Relaxed structures: Sn3SiO8

In Sn3SiO8, one Sn atom in 6 was replaced by Sb or Bi. All runs used one cell of 24 atoms, in which the atoms and the lattice relaxed.

Sn3SiO8 (R-3), relaxed in PBEsol (VASP):
{"group": "R-3", "cell": {"a": 6.907, "c": 8.818}, "sites": [["O", "6c", 0, 0, 0.1419], ["O", "18f", 0.0528, 0.2487, 0.6078], ["Si", "3b", 0, 0, 0.5], ["Sn", "9d", 0, 0.5, 0.5]]}

Sn3SiO8 (R-3), relaxed in LAK (VASP):
{"group": "R-3", "cell": {"a": 6.91, "c": 8.835}, "sites": [["O", "6c", 0, 0, 0.1431], ["O", "18f", 0.0526, 0.2489, 0.6078], ["Si", "3b", 0, 0, 0.5], ["Sn", "9d", 0, 0.5, 0.5]]}

Sn3SiO8 (R-3), relaxed in PBE (SIESTA):
{"group": "R-3", "cell": {"a": 7.03, "c": 8.993}, "sites": [["O", "6c", 0, 0, 0.1397], ["O", "18f", 0.0541, 0.248, 0.6073], ["Si", "3b", 0, 0, 0.5], ["Sn", "9d", 0, 0.5, 0.5]]}

Sb substituting for Sn in Sn3SiO8 (R-3), 1 in 6, spin-polarized, relaxed in PBEsol (VASP):
24
Lattice="-3.4574 6.0194 0.0058 3.4733 6.0286 -0.0037 3.4761 2.0116 -5.9124" pbc="T T T"
O 3.976 4.54 -5.389
O 1.952 6.354 -5.401
O 4.545 7.197 -5.381
O 0.024 8.047 -4.648
Sn 1.743 3.014 -4.433
Sb 0.014 6.023 -4.43
Si 3.479 6.028 -4.435
Sn 1.751 9.038 -4.432
O 3.478 10.028 -4.216
O 2.413 4.859 -3.488
O 2.982 7.515 -3.48
O 1.55 11.722 -3.462
O 1.934 2.323 -2.439
O 0.512 6.539 -2.414
O 1.063 9.21 -2.428
O 0.012 4.017 -1.701
Sn 0.005 2.008 -1.477
Sn -1.724 5.017 -1.474
Sn 1.741 5.022 -1.479
Si 0.013 8.032 -1.476
O 3.471 6.028 -1.256
O -1.038 6.854 -0.523
O 1.548 7.721 -0.518
O -0.486 9.524 -0.537

Sb substituting for Sn in Sn3SiO8 (R-3), 1 in 6, spin-polarized, relaxed in PBE (SIESTA):
24
Lattice="-3.5174 6.126 0.0073 3.5387 6.1383 -0.0052 3.5422 2.0492 -6.0355" pbc="T T T"
O 4.039 4.628 -5.497
O 2.009 6.483 -5.513
O 4.642 7.312 -5.487
O 0.03 8.197 -4.766
Sn 1.777 3.068 -4.525
Sb 0.019 6.131 -4.521
Si 3.547 6.138 -4.527
Sn 1.788 9.201 -4.524
O 3.546 10.204 -4.281
O 2.452 4.963 -3.568
O 3.054 7.647 -3.558
O 1.567 11.918 -3.535
O 1.983 2.373 -2.489
O 0.514 6.662 -2.452
O 1.094 9.36 -2.474
O 0.015 4.09 -1.755
Sn 0.006 2.044 -1.507
Sn -1.752 5.107 -1.503
Sn 1.776 5.113 -1.51
Si 0.017 8.176 -1.506
O 3.536 6.136 -1.264
O -0.48 9.689 -0.56
O -1.06 6.992 -0.538
O 1.569 7.853 -0.531

Bi substituting for Sn in Sn3SiO8 (R-3), 1 in 6, spin-polarized, relaxed in PBEsol (VASP):
24
Lattice="-3.4008 6.042 0.0505 3.5384 6.1215 -0.0198 3.5524 2.0519 -5.985" pbc="T T T"
O 4.097 4.645 -5.46
O 2.141 6.469 -5.494
O 4.739 7.281 -5.416
O 0.167 8.21 -4.687
Sn 1.814 3.049 -4.476
Bi 0.114 6.07 -4.451
Si 3.583 6.11 -4.486
Sn 1.883 9.131 -4.461
O 3.599 10.052 -4.235
O 2.427 4.939 -3.556
O 3.07 7.575 -3.512
O 1.625 11.793 -3.427
O 1.985 2.315 -2.516
O 1.219 9.283 -2.423
O 0.623 6.629 -2.329
O 0.091 4.055 -1.714
Sn 0.038 2.023 -1.484
Sn -1.662 5.044 -1.458
Sn 1.807 5.084 -1.494
Si 0.107 8.105 -1.468
O 3.523 6.113 -1.273
O -0.41 9.581 -0.608
O -1.006 6.928 -0.513
O 1.63 7.853 -0.471

Bi substituting for Sn in Sn3SiO8 (R-3), 1 in 6, spin-polarized, relaxed in LAK (VASP):
24
Lattice="-3.399 6.0479 0.0485 3.5515 6.1359 -0.0281 3.5657 2.0647 -6.0035" pbc="T T T"
O 4.118 4.666 -5.481
O 2.166 6.484 -5.519
O 4.763 7.312 -5.442
O 0.185 8.243 -4.69
Sn 1.825 3.06 -4.491
Bi 0.125 6.084 -4.466
Si 3.6 6.128 -4.505
Sn 1.901 9.152 -4.48
O 3.617 10.061 -4.271
O 2.437 4.944 -3.567
O 3.083 7.591 -3.528
O 1.636 11.821 -3.442
O 1.992 2.319 -2.528
O 1.239 9.308 -2.437
O 0.638 6.648 -2.332
O 0.1 4.065 -1.716
Sn 0.042 2.028 -1.489
Sn -1.658 5.052 -1.465
Sn 1.817 5.096 -1.503
Si 0.118 8.12 -1.479
O 3.535 6.127 -1.29
O -0.403 9.592 -0.625
O -1.003 6.932 -0.52
O 1.643 7.873 -0.477

Bi substituting for Sn in Sn3SiO8 (R-3), 1 in 6, spin-polarized, relaxed in PBE (SIESTA):
24
Lattice="-3.4521 6.1519 0.0537 3.6133 6.245 -0.0308 3.6313 2.1015 -6.1202" pbc="T T T"
O 4.18 4.756 -5.582
O 2.217 6.616 -5.617
O 4.86 7.42 -5.536
O 0.195 8.38 -4.825
Sn 1.86 3.114 -4.577
Si 3.667 6.237 -4.592
Sn 1.941 9.313 -4.565
Bi 0.134 6.19 -4.55
O 3.687 10.245 -4.305
O 2.474 5.053 -3.648
O 3.154 7.717 -3.602
O 1.665 12.009 -3.514
O 2.047 2.366 -2.58
O 1.281 9.445 -2.474
O 0.644 6.769 -2.372
O 0.107 4.137 -1.769
Sn 0.045 2.063 -1.517
Sn -1.681 5.139 -1.49
Sn 1.851 5.186 -1.532
Si 0.125 8.262 -1.505
O 3.596 6.235 -1.295
O -0.393 9.754 -0.639
O -1.03 7.078 -0.536
O 1.655 8.005 -0.484
